Relaxed structures: AlPO4

In AlPO4, every P atom was replaced by As or Sb. Each began in the structure of AlPO4, and the atoms and the lattice relaxed within its symmetry.

AlPO4 (P3221), relaxed in PBEsol (VASP):
{"group": "P3_221", "cell": {"a": 4.987, "c": 11.033}, "sites": [["Al", "3a", 0, 0.4677, "1/3"], ["O", "6c", 0.1263, 0.7101, 0.7315], ["O", "6c", 0.159, 0.7442, 0.2179], ["P", "3b", 0, 0.4678, "5/6"]]}

AlPO4 (P3221), relaxed in rSCAN (VASP):
{"group": "P3_221", "cell": {"a": 4.945, "c": 10.953}, "sites": [["Al", "3a", 0, 0.4661, "1/3"], ["O", "6c", 0.1243, 0.7071, 0.7311], ["O", "6c", 0.1571, 0.7423, 0.2171], ["P", "3b", 0, 0.4659, "5/6"]]}

AlPO4 (P3221), relaxed in PBE+D3(BJ) (CP2K):
{"group": "P3_221", "cell": {"a": 4.892, "c": 10.931}, "sites": [["Al", "3a", 0, 0.4591, "1/3"], ["O", "6c", 0.1059, 0.6943, 0.7258], ["O", "6c", 0.1368, 0.7289, 0.2112], ["P", "3b", 0, 0.458, "5/6"]]}

AlAsO4 (P3221), relaxed in rSCAN (VASP):
{"group": "P3_221", "cell": {"a": 5.031, "c": 11.267}, "sites": [["Al", "3a", 0, 0.4567, "1/3"], ["As", "3b", 0, 0.4546, "5/6"], ["O", "6c", 0.108, 0.7011, 0.7185], ["O", "6c", 0.1154, 0.7118, 0.2134]]}

AlAsO4 (P3221), relaxed in PBE+D3(BJ) (CP2K):
{"group": "P3_221", "cell": {"a": 4.969, "c": 11.298}, "sites": [["Al", "3a", 0, 0.4519, "1/3"], ["As", "3b", 0, 0.4491, "5/6"], ["O", "6c", 0.0903, 0.6924, 0.7139], ["O", "6c", 0.0951, 0.7006, 0.2093]]}

AlSbO4 (P3221), relaxed in PBEsol (VASP):
{"group": "P3_221", "cell": {"a": 5.192, "c": 11.828}, "sites": [["Al", "3a", 0, 0.4481, "1/3"], ["O", "6c", 0.0789, 0.683, 0.2149], ["O", "6c", 0.1005, 0.7011, 0.7073], ["Sb", "3b", 0, 0.4458, "5/6"]]}

AlSbO4 (P3221), relaxed in rSCAN (VASP):
{"group": "P3_221", "cell": {"a": 5.188, "c": 11.778}, "sites": [["Al", "3a", 0, 0.4479, "1/3"], ["O", "6c", 0.0835, 0.6849, 0.216], ["O", "6c", 0.1041, 0.7025, 0.7085], ["Sb", "3b", 0, 0.446, "5/6"]]}

AlSbO4 (P3221), relaxed in PBE+D3(BJ) (CP2K):
{"group": "P3_221", "cell": {"a": 5.104, "c": 11.844}, "sites": [["Al", "3a", 0, 0.4411, "1/3"], ["O", "6c", 0.0572, 0.6706, 0.2131], ["O", "6c", 0.0839, 0.693, 0.7033], ["Sb", "3b", 0, 0.4383, "5/6"]]}

AlAsO4 (P3221), held on the lattice of AlPO4, relaxed in PBEsol (VASP) (doubtful):
{"group": "P3_221", "cell": {"a": 4.987, "c": 11.033}, "sites": [["Al", "3a", 0, 0.4496, "1/3"], ["As", "3b", 0, 0.4469, "5/6"], ["O", "6c", 0.0925, 0.6912, 0.7135], ["O", "6c", 0.0979, 0.7025, 0.209]]}

AlAsO4 (P3221), held on the lattice of AlPO4, relaxed in rSCAN (VASP):
{"group": "P3_221", "cell": {"a": 4.944, "c": 10.952}, "sites": [["Al", "3a", 0, 0.448, "1/3"], ["As", "3b", 0, 0.4451, "5/6"], ["O", "6c", 0.0921, 0.6896, 0.7139], ["O", "6c", 0.0974, 0.7021, 0.2092]]}

AlAsO4 (P3221), held on the lattice of AlPO4, relaxed in PBE+D3(BJ) (CP2K):
{"group": "P3_221", "cell": {"a": 4.892, "c": 10.93}, "sites": [["Al", "3a", 0, 0.4431, "1/3"], ["As", "3b", 0, 0.4395, "5/6"], ["O", "6c", 0.0762, 0.683, 0.7101], ["O", "6c", 0.0785, 0.6939, 0.2064]]}
